Relaxed structures: Ag2HgSnS2Te2

In Ag2HgSnS2Te2, every Sn atom was replaced by Si, Ge or Pb. Each began in the structure of Ag2HgSnS2Te2, and the atoms and the lattice relaxed within its symmetry.

Ag2HgSnS2Te2 (Fmm2), relaxed in rVV10 (VASP):
{"group": "Fmm2", "cell": {"a": 8.637, "b": 9.028, "c": 12.445}, "sites": [["Ag", "8b", 0.25, 0.25, 0.002], ["Hg", "4a", 0, 0, 0.2209], ["S", "8d", 0.2363, 0, 0.5981], ["Sn", "4a", 0, 0, 0.7154], ["Te", "8c", 0, 0.2443, 0.8556]]}

Ag2HgSnS2Te2 (Fmm2), relaxed in SOGGA (VASP):
{"group": "Fmm2", "cell": {"a": 8.367, "b": 8.754, "c": 12.118}, "sites": [["Ag", "8b", 0.25, 0.25, 0.0024], ["Hg", "4a", 0, 0, 0.2185], ["S", "8d", 0.2389, 0, 0.5975], ["Sn", "4a", 0, 0, 0.7167], ["Te", "8c", 0, 0.2471, 0.8564]]}

Ag2HgSnS2Te2 (Fmm2), relaxed in HSE06 (our DFT code):
{"group": "Fmm2", "cell": {"a": 8.48, "b": 8.879, "c": 12.462}, "sites": [["Ag", "8b", 0.25, 0.25, 0.0003], ["Hg", "4a", 0, 0, 0.2236], ["S", "8d", 0.2357, 0, 0.6025], ["Sn", "4a", 0, 0, 0.7155], ["Te", "8c", 0, 0.243, 0.8515]]}

Ag2HgSnS2Te2 (Fmm2), relaxed in HSE12+SOC (our DFT code):
{"group": "Fmm2", "cell": {"a": 8.417, "b": 8.851, "c": 12.499}, "sites": [["Ag", "8b", 0.25, 0.25, 0.0006], ["Hg", "4a", 0, 0, 0.2222], ["S", "8d", 0.2362, 0, 0.6033], ["Sn", "4a", 0, 0, 0.7164], ["Te", "8c", 0, 0.2443, 0.8506]]}

Ag2HgSnS2Te2 (Fmm2), relaxed in LDA (CP2K):
{"group": "Fmm2", "cell": {"a": 8.345, "b": 8.703, "c": 12.112}, "sites": [["Ag", "8b", 0.25, 0.25, 0.0026], ["Hg", "4a", 0, 0, 0.2163], ["S", "8d", 0.2382, 0, 0.5982], ["Sn", "4a", 0, 0, 0.7176], ["Te", "8c", 0, 0.2471, 0.8561]]}

Ag2HgSiS2Te2 (Fmm2), unstable to distortion according to a learned potential, relaxed in PBEsol (our DFT code):
{"group": "Fmm2", "cell": {"a": 8.364, "b": 8.607, "c": 11.604}, "sites": [["Ag", "8b", 0.25, 0.25, 0.0005], ["Hg", "4a", 0, 0, 0.2376], ["S", "8d", 0.2164, 0, 0.6048], ["Si", "4a", 0, 0, 0.7035], ["Te", "8c", 0, 0.2194, 0.848]]}

Ag2HgSiS2Te2 (Fmm2), unstable to distortion according to a learned potential, relaxed in SOGGA (VASP):
{"group": "Fmm2", "cell": {"a": 8.293, "b": 8.584, "c": 11.565}, "sites": [["Ag", "8b", 0.25, 0.25, 0.0013], ["Hg", "4a", 0, 0, 0.2366], ["S", "8d", 0.2174, 0, 0.6043], ["Si", "4a", 0, 0, 0.7037], ["Te", "8c", 0, 0.2197, 0.8481]]}

Ag2HgSiS2Te2 (Fmm2), unstable to distortion according to a learned potential, relaxed in r2SCAN+SOC (our DFT code):
{"group": "Fmm2", "cell": {"a": 8.54, "b": 8.691, "c": 11.717}, "sites": [["Ag", "8b", 0.25, 0.25, 0.4988], ["Hg", "4a", 0, 0, 0.2468], ["S", "8d", 0.2123, 0, 0.606], ["Si", "4a", 0, 0, 0.6997], ["Te", "8c", 0, 0.2166, 0.8458]]}

Ag2HgSiS2Te2 (Fmm2), unstable to distortion according to a learned potential, relaxed in HSE06 (our DFT code):
{"group": "Fmm2", "cell": {"a": 8.585, "b": 8.672, "c": 11.825}, "sites": [["Ag", "8b", 0.25, 0.25, 0.497], ["Hg", "4a", 0, 0, 0.2484], ["S", "8d", 0.2109, 0, 0.6078], ["Si", "4a", 0, 0, 0.6999], ["Te", "8c", 0, 0.2155, 0.845]]}

Ag2HgSiS2Te2 (Fmm2), unstable to distortion according to a learned potential, relaxed in HSE12+SOC (our DFT code):
{"group": "Fmm2", "cell": {"a": 8.49, "b": 8.643, "c": 11.895}, "sites": [["Ag", "8b", 0.25, 0.25, 0.4977], ["Hg", "4a", 0, 0, 0.2457], ["S", "8d", 0.2123, 0, 0.6087], ["Si", "4a", 0, 0, 0.7014], ["Te", "8c", 0, 0.2171, 0.8439]]}

Ag2HgSiS2Te2 (Fmm2), unstable to distortion according to a learned potential, relaxed in LDA (CP2K):
{"group": "Fmm2", "cell": {"a": 8.242, "b": 8.554, "c": 11.569}, "sites": [["Ag", "8b", 0.25, 0.25, 0.0026], ["Hg", "4a", 0, 0, 0.2299], ["S", "8d", 0.2166, 0, 0.6051], ["Si", "4a", 0, 0, 0.7066], ["Te", "8c", 0, 0.2221, 0.8479]]}

Ag2HgGeS2Te2 (Fmm2), relaxed in SOGGA (VASP):
{"group": "Fmm2", "cell": {"a": 8.251, "b": 8.645, "c": 11.785}, "sites": [["Ag", "8b", 0.25, 0.25, 0.003], ["Ge", "4a", 0, 0, 0.7117], ["Hg", "4a", 0, 0, 0.2256], ["S", "8d", 0.2248, 0, 0.6015], ["Te", "8c", 0, 0.2309, 0.8507]]}

Ag2HgGeS2Te2 (Fmm2), relaxed in HSE12+SOC (our DFT code):
{"group": "Fmm2", "cell": {"a": 8.34, "b": 8.712, "c": 12.174}, "sites": [["Ag", "8b", 0.25, 0.25, 0.0004], ["Ge", "4a", 0, 0, 0.7102], ["Hg", "4a", 0, 0, 0.2318], ["S", "8d", 0.2221, 0, 0.6068], ["Te", "8c", 0, 0.228, 0.8456]]}

Ag2HgPbS2Te2 (Fmm2), relaxed in PBEsol (our DFT code):
{"group": "Fmm2", "cell": {"a": 8.388, "b": 8.824, "c": 12.493}, "sites": [["Ag", "8b", 0.25, 0.25, 0.002], ["Hg", "4a", 0, 0, 0.2127], ["Pb", "4a", 0, 0, 0.7208], ["S", "8d", 0.2491, 0, 0.094], ["Te", "8c", 0, 0.2383, 0.3612]]}

Ag2HgPbS2Te2 (Fmm2), relaxed in rVV10 (VASP):
{"group": "Fmm2", "cell": {"a": 8.485, "b": 9.09, "c": 12.932}, "sites": [["Ag", "8b", 0.25, 0.25, 0.0035], ["Hg", "4a", 0, 0, 0.2137], ["Pb", "4a", 0, 0, 0.7204], ["S", "8d", 0.2495, 0, 0.0929], ["Te", "8c", 0, 0.2385, 0.3604]]}

Ag2HgPbS2Te2 (Fmm2), relaxed in SOGGA (VASP):
{"group": "Fmm2", "cell": {"a": 8.345, "b": 8.796, "c": 12.413}, "sites": [["Ag", "8b", 0.25, 0.25, 0.0025], ["Hg", "4a", 0, 0, 0.2124], ["Pb", "4a", 0, 0, 0.7211], ["S", "8d", 0.25, 0, 0.5935], ["Te", "8c", 0, 0.2383, 0.3611]]}

Ag2HgPbS2Te2 (Fmm2), relaxed in r2SCAN+SOC (our DFT code):
{"group": "Fmm2", "cell": {"a": 8.493, "b": 8.938, "c": 12.544}, "sites": [["Ag", "8b", 0.25, 0.25, 0.0025], ["Hg", "4a", 0, 0, 0.2121], ["Pb", "4a", 0, 0, 0.7219], ["S", "8d", 0.2471, 0, 0.5966], ["Te", "8c", 0, 0.2405, 0.3578]]}

Ag2HgPbS2Te2 (Fmm2), relaxed in HSE06 (our DFT code):
{"group": "Fmm2", "cell": {"a": 8.538, "b": 8.95, "c": 12.542}, "sites": [["Ag", "8b", 0.25, 0.25, 0.0008], ["Hg", "4a", 0, 0, 0.2148], ["Pb", "4a", 0, 0, 0.7218], ["S", "8d", 0.2421, 0, 0.5996], ["Te", "8c", 0, 0.2452, 0.3551]]}

Ag2HgPbS2Te2 (Fmm2), relaxed in HSE12+SOC (our DFT code):
{"group": "Fmm2", "cell": {"a": 8.466, "b": 8.919, "c": 12.579}, "sites": [["Ag", "8b", 0.25, 0.25, 0.0015], ["Hg", "4a", 0, 0, 0.2133], ["Pb", "4a", 0, 0, 0.723], ["S", "8d", 0.242, 0, 0.6005], ["Te", "8c", 0, 0.2442, 0.3537]]}

Ag2HgPbS2Te2 (Fmm2), relaxed in LDA (CP2K):
{"group": "Fmm2", "cell": {"a": 8.334, "b": 8.744, "c": 12.344}, "sites": [["Ag", "8b", 0.25, 0.25, 0.0029], ["Hg", "4a", 0, 0, 0.2128], ["Pb", "4a", 0, 0, 0.72], ["S", "8d", 0.2486, 0, 0.5947], ["Te", "8c", 0, 0.2421, 0.3599]]}

Ag2HgGeS2Te2 (Fmm2), held on the lattice of Ag2HgSnS2Te2, relaxed in r2SCAN (our DFT code):
{"group": "Fmm2", "cell": {"a": 8.488, "b": 8.902, "c": 12.345}, "sites": [["Ag", "8b", 0.25, 0.25, 0.001], ["Ge", "4a", 0, 0, 0.7062], ["Hg", "4a", 0, 0, 0.2397], ["S", "8d", 0.2202, 0, 0.6038], ["Te", "8c", 0, 0.2242, 0.8461]]}

Ag2HgGeS2Te2 (Fmm2), held on the lattice of Ag2HgSnS2Te2, relaxed in PBEsol (our DFT code):
{"group": "Fmm2", "cell": {"a": 8.408, "b": 8.785, "c": 12.187}, "sites": [["Ag", "8b", 0.25, 0.25, 0.0011], ["Ge", "4a", 0, 0, 0.7101], ["Hg", "4a", 0, 0, 0.2307], ["S", "8d", 0.2235, 0, 0.6027], ["Te", "8c", 0, 0.2289, 0.8496]]}

Ag2HgGeS2Te2 (Fmm2), held on the lattice of Ag2HgSnS2Te2, relaxed in SOGGA (VASP):
{"group": "Fmm2", "cell": {"a": 8.36, "b": 8.759, "c": 12.122}, "sites": [["Ag", "8b", 0.25, 0.25, 0.0016], ["Ge", "4a", 0, 0, 0.7099], ["Hg", "4a", 0, 0, 0.2305], ["S", "8d", 0.2237, 0, 0.6023], ["Te", "8c", 0, 0.2287, 0.8498]]}

Ag2HgGeS2Te2 (Fmm2), held on the lattice of Ag2HgSnS2Te2, relaxed in HSE06 (our DFT code):
{"group": "Fmm2", "cell": {"a": 8.479, "b": 8.877, "c": 12.463}, "sites": [["Ag", "8b", 0.25, 0.25, 0.4996], ["Ge", "4a", 0, 0, 0.707], ["Hg", "4a", 0, 0, 0.2396], ["S", "8d", 0.2202, 0, 0.6065], ["Te", "8c", 0, 0.2243, 0.8444]]}

Ag2HgGeS2Te2 (Fmm2), held on the lattice of Ag2HgSnS2Te2, relaxed in HSE12+SOC (our DFT code):
{"group": "Fmm2", "cell": {"a": 8.414, "b": 8.852, "c": 12.502}, "sites": [["Ag", "8b", 0.25, 0.25, 0.0001], ["Ge", "4a", 0, 0, 0.7083], ["Hg", "4a", 0, 0, 0.237], ["S", "8d", 0.2211, 0, 0.6076], ["Te", "8c", 0, 0.226, 0.8435]]}

Ag2HgGeS2Te2 (Fmm2), held on the lattice of Ag2HgSnS2Te2, relaxed in LDA (CP2K):
{"group": "Fmm2", "cell": {"a": 8.338, "b": 8.704, "c": 12.12}, "sites": [["Ag", "8b", 0.25, 0.25, 0.0021], ["Ge", "4a", 0, 0, 0.7118], ["Hg", "4a", 0, 0, 0.2249], ["S", "8d", 0.2232, 0, 0.6033], ["Te", "8c", 0, 0.2307, 0.8501]]}
